Relaxed structures: In3GaO6

Biaxial strain was applied to In3GaO6 in the (0001) plane. Positive strain is tensile. The atoms and the rest of the lattice relaxed, so that the only stress is the imposed one.

In3GaO6 (R3), -1.2% biaxial strain in the (0001) plane, relaxed in PBE:
{"group": "R3", "cell": {"a": 5.383, "c": 14.597}, "sites": [["Ga", "3a", 0, 0, 0.6482], ["In", "3a", 0, 0, 0.1429], ["In", "3a", 0, 0, 0.3564], ["In", "3a", 0, 0, 0.8606], ["O", "9b", 0.0071, 0.2901, 0.746], ["O", "9b", 0.0097, 0.6376, 0.9179]]}

In3GaO6 (R3), +1.2% biaxial strain in the (0001) plane, relaxed in PBE:
{"group": "R3", "cell": {"a": 5.514, "c": 14.28}, "sites": [["Ga", "3a", 0, 0, 0.6466], ["In", "3a", 0, 0, 0.141], ["In", "3a", 0, 0, 0.3585], ["In", "3a", 0, 0, 0.862], ["O", "9b", 0.0067, 0.2897, 0.7461], ["O", "9b", 0.0105, 0.6388, 0.9179]]}

In3GaO6 (R3), +2.4% biaxial strain in the (0001) plane, relaxed in PBE:
{"group": "R3", "cell": {"a": 5.579, "c": 14.133}, "sites": [["Ga", "3a", 0, 0, 0.6459], ["In", "3a", 0, 0, 0.1402], ["In", "3a", 0, 0, 0.3594], ["In", "3a", 0, 0, 0.8625], ["O", "9b", 0.0066, 0.2897, 0.7462], ["O", "9b", 0.0107, 0.6394, 0.9178]]}

In3GaO6 (R3), +2.4% biaxial strain in the (0001) plane, other dimensions held, relaxed in PBE:
{"group": "R3", "cell": {"a": 5.579, "c": 14.435}, "sites": [["Ga", "3a", 0, 0, 0.6464], ["In", "3a", 0, 0, 0.1409], ["In", "3a", 0, 0, 0.3578], ["In", "3a", 0, 0, 0.861], ["O", "9b", 0.0061, 0.2899, 0.7464], ["O", "9b", 0.0108, 0.6399, 0.9182]]}
